Relaxed structures: Ti2W5

A uniaxial stress strained Ti2W5 along [010]. Positive strain is tensile. The atoms and the rest of the lattice relaxed, so that the only stress is the imposed one.

Ti2W5 (C2/m), relaxed in PBEsol (VASP):
{"group": "C2/m", "cell": {"a": 9.966, "b": 3.151, "c": 7.041, "beta": 97.89}, "sites": [["Ti", "4i", 0.1378, 0, 0.4277], ["W", "2a", 0, 0, 0], ["W", "4i", 0.074, 0.5, 0.7183], ["W", "4i", 0.217, 0.5, 0.1435]]}

Ti2W5 (C2/m), -1.6% uniaxial strain along [010], relaxed in r2SCAN (VASP):
{"group": "C2/m", "cell": {"a": 10.068, "b": 3.123, "c": 7.15, "beta": 97.99}, "sites": [["Ti", "4i", 0.137, 0, 0.4273], ["W", "2a", 0, 0, 0], ["W", "4i", 0.0751, 0.5, 0.7203], ["W", "4i", 0.217, 0.5, 0.143]]}

Ti2W5 (C2/m), -1.6% uniaxial strain along [010], relaxed in PBEsol (VASP):
{"group": "C2/m", "cell": {"a": 10.007, "b": 3.1, "c": 7.086, "beta": 97.94}, "sites": [["Ti", "4i", 0.1378, 0, 0.4275], ["W", "2a", 0, 0, 0], ["W", "4i", 0.0739, 0.5, 0.7184], ["W", "4i", 0.217, 0.5, 0.1434]]}

Ti2W5 (C2/m), -0.8% uniaxial strain along [010], relaxed in r2SCAN (VASP):
{"group": "C2/m", "cell": {"a": 10.048, "b": 3.148, "c": 7.126, "beta": 97.96}, "sites": [["Ti", "4i", 0.137, 0, 0.4274], ["W", "2a", 0, 0, 0], ["W", "4i", 0.0751, 0.5, 0.7203], ["W", "4i", 0.2171, 0.5, 0.143]]}

Ti2W5 (C2/m), -0.8% uniaxial strain along [010], relaxed in PBEsol (VASP):
{"group": "C2/m", "cell": {"a": 9.986, "b": 3.125, "c": 7.063, "beta": 97.91}, "sites": [["Ti", "4i", 0.1378, 0, 0.4276], ["W", "2a", 0, 0, 0], ["W", "4i", 0.074, 0.5, 0.7184], ["W", "4i", 0.217, 0.5, 0.1435]]}

Ti2W5 (C2/m), +0.8% uniaxial strain along [010], relaxed in r2SCAN (VASP):
{"group": "C2/m", "cell": {"a": 10.007, "b": 3.199, "c": 7.084, "beta": 97.94}, "sites": [["Ti", "4i", 0.1371, 0, 0.4276], ["W", "2a", 0, 0, 0], ["W", "4i", 0.0751, 0.5, 0.7202], ["W", "4i", 0.2171, 0.5, 0.1431]]}

Ti2W5 (C2/m), +0.8% uniaxial strain along [010], relaxed in PBEsol (VASP):
{"group": "C2/m", "cell": {"a": 9.945, "b": 3.176, "c": 7.022, "beta": 97.88}, "sites": [["Ti", "4i", 0.1378, 0, 0.4278], ["W", "2a", 0, 0, 0], ["W", "4i", 0.074, 0.5, 0.7183], ["W", "4i", 0.217, 0.5, 0.1436]]}

Ti2W5 (C2/m), +1.6% uniaxial strain along [010], relaxed in r2SCAN (VASP):
{"group": "C2/m", "cell": {"a": 9.987, "b": 3.224, "c": 7.065, "beta": 97.94}, "sites": [["Ti", "4i", 0.1371, 0, 0.4277], ["W", "2a", 0, 0, 0], ["W", "4i", 0.075, 0.5, 0.7202], ["W", "4i", 0.2171, 0.5, 0.1432]]}

Ti2W5 (C2/m), +1.6% uniaxial strain along [010], relaxed in PBEsol (VASP):
{"group": "C2/m", "cell": {"a": 9.924, "b": 3.201, "c": 7.003, "beta": 97.87}, "sites": [["Ti", "4i", 0.1379, 0, 0.4278], ["W", "2a", 0, 0, 0], ["W", "4i", 0.074, 0.5, 0.7183], ["W", "4i", 0.217, 0.5, 0.1436]]}

Ti2W5 (C2/m), +1.6% uniaxial strain along [010], other dimensions held, relaxed in r2SCAN (VASP):
{"group": "C2/m", "cell": {"a": 10.026, "b": 3.224, "c": 7.105, "beta": 97.95}, "sites": [["Ti", "4i", 0.1368, 0, 0.4275], ["W", "2a", 0, 0, 0], ["W", "4i", 0.0753, 0.5, 0.7208], ["W", "4i", 0.2172, 0.5, 0.1429]]}

Ti2W5 (C2/m), +1.6% uniaxial strain along [010], other dimensions held, relaxed in PBEsol (VASP):
{"group": "C2/m", "cell": {"a": 9.966, "b": 3.201, "c": 7.041, "beta": 97.89}, "sites": [["Ti", "4i", 0.1376, 0, 0.4277], ["W", "2a", 0, 0, 0], ["W", "4i", 0.0742, 0.5, 0.7189], ["W", "4i", 0.2171, 0.5, 0.1434]]}
